Relaxed structures: Hg6SeTe5

In Hg6SeTe5, every Hg atom was replaced by Zn or Cd. Each began in the structure of Hg6SeTe5, and the atoms and the lattice relaxed within its symmetry.

Hg6SeTe5 (P-4m2), relaxed in PBEsol (our DFT code):
{"group": "P-4m2", "cell": {"a": 4.577, "c": 19.21}, "sites": [["Hg", "2g", 0, 0.5, 0.0743], ["Hg", "2g", 0, 0.5, 0.4146], ["Hg", "2g", 0, 0.5, 0.7561], ["Se", "1a", 0, 0, 0], ["Te", "1c", 0.5, 0.5, 0.5], ["Te", "2e", 0, 0, 0.3294], ["Te", "2f", 0.5, 0.5, 0.159]]}

Hg6SeTe5 (P-4m2), relaxed in r2SCAN (our DFT code):
{"group": "P-4m2", "cell": {"a": 4.617, "c": 19.424}, "sites": [["Hg", "2g", 0, 0.5, 0.0741], ["Hg", "2g", 0, 0.5, 0.4146], ["Hg", "2g", 0, 0.5, 0.7562], ["Se", "1a", 0, 0, 0], ["Te", "1c", 0.5, 0.5, 0.5], ["Te", "2e", 0, 0, 0.3293], ["Te", "2f", 0.5, 0.5, 0.1588]]}

Hg6SeTe5 (P-4m2), relaxed in WC (SIESTA):
{"group": "P-4m2", "cell": {"a": 4.596, "c": 19.266}, "sites": [["Hg", "2g", 0, 0.5, 0.0742], ["Hg", "2g", 0, 0.5, 0.4147], ["Hg", "2g", 0, 0.5, 0.756], ["Se", "1a", 0, 0, 0], ["Te", "1c", 0.5, 0.5, 0.5], ["Te", "2e", 0, 0, 0.3294], ["Te", "2f", 0.5, 0.5, 0.159]]}

Zn6SeTe5 (P-4m2), relaxed in r2SCAN (our DFT code):
{"group": "P-4m2", "cell": {"a": 4.278, "c": 18.059}, "sites": [["Se", "1a", 0, 0, 0], ["Te", "1c", 0.5, 0.5, 0.5], ["Te", "2e", 0, 0, 0.3289], ["Te", "2f", 0.5, 0.5, 0.1581], ["Zn", "2g", 0, 0.5, 0.073], ["Zn", "2g", 0, 0.5, 0.4145], ["Zn", "2g", 0, 0.5, 0.7566]]}

Zn6SeTe5 (P-4m2), relaxed in WC (SIESTA):
{"group": "P-4m2", "cell": {"a": 4.292, "c": 18.088}, "sites": [["Se", "1a", 0, 0, 0], ["Te", "1c", 0.5, 0.5, 0.5], ["Te", "2e", 0, 0, 0.3287], ["Te", "2f", 0.5, 0.5, 0.1575], ["Zn", "2g", 0, 0.5, 0.0722], ["Zn", "2g", 0, 0.5, 0.4143], ["Zn", "2g", 0, 0.5, 0.757]]}

Cd6SeTe5 (P-4m2), relaxed in r2SCAN (our DFT code):
{"group": "P-4m2", "cell": {"a": 4.599, "c": 19.363}, "sites": [["Cd", "2g", 0, 0.5, 0.073], ["Cd", "2g", 0, 0.5, 0.4144], ["Cd", "2g", 0, 0.5, 0.7567], ["Se", "1a", 0, 0, 0], ["Te", "1c", 0.5, 0.5, 0.5], ["Te", "2e", 0, 0, 0.3289], ["Te", "2f", 0.5, 0.5, 0.158]]}

Cd6SeTe5 (P-4m2), relaxed in WC (SIESTA):
{"group": "P-4m2", "cell": {"a": 4.566, "c": 19.19}, "sites": [["Cd", "2g", 0, 0.5, 0.073], ["Cd", "2g", 0, 0.5, 0.4145], ["Cd", "2g", 0, 0.5, 0.7566], ["Se", "1a", 0, 0, 0], ["Te", "1c", 0.5, 0.5, 0.5], ["Te", "2e", 0, 0, 0.3289], ["Te", "2f", 0.5, 0.5, 0.158]]}

Cd6SeTe5 (P-4m2), held on the lattice of Hg6SeTe5, relaxed in PBEsol (our DFT code):
{"group": "P-4m2", "cell": {"a": 4.577, "c": 19.213}, "sites": [["Cd", "2g", 0, 0.5, 0.0733], ["Cd", "2g", 0, 0.5, 0.4145], ["Cd", "2g", 0, 0.5, 0.7564], ["Se", "1a", 0, 0, 0], ["Te", "1c", 0.5, 0.5, 0.5], ["Te", "2e", 0, 0, 0.3291], ["Te", "2f", 0.5, 0.5, 0.1583]]}

Cd6SeTe5 (P-4m2), held on the lattice of Hg6SeTe5, relaxed in r2SCAN (our DFT code):
{"group": "P-4m2", "cell": {"a": 4.618, "c": 19.416}, "sites": [["Cd", "2g", 0, 0.5, 0.073], ["Cd", "2g", 0, 0.5, 0.4144], ["Cd", "2g", 0, 0.5, 0.7567], ["Se", "1a", 0, 0, 0], ["Te", "1c", 0.5, 0.5, 0.5], ["Te", "2e", 0, 0, 0.3289], ["Te", "2f", 0.5, 0.5, 0.158]]}

Cd6SeTe5 (P-4m2), held on the lattice of Hg6SeTe5, relaxed in WC (SIESTA):
{"group": "P-4m2", "cell": {"a": 4.595, "c": 19.27}, "sites": [["Cd", "2g", 0, 0.5, 0.0731], ["Cd", "2g", 0, 0.5, 0.4145], ["Cd", "2g", 0, 0.5, 0.7566], ["Se", "1a", 0, 0, 0], ["Te", "1c", 0.5, 0.5, 0.5], ["Te", "2e", 0, 0, 0.3289], ["Te", "2f", 0.5, 0.5, 0.1581]]}
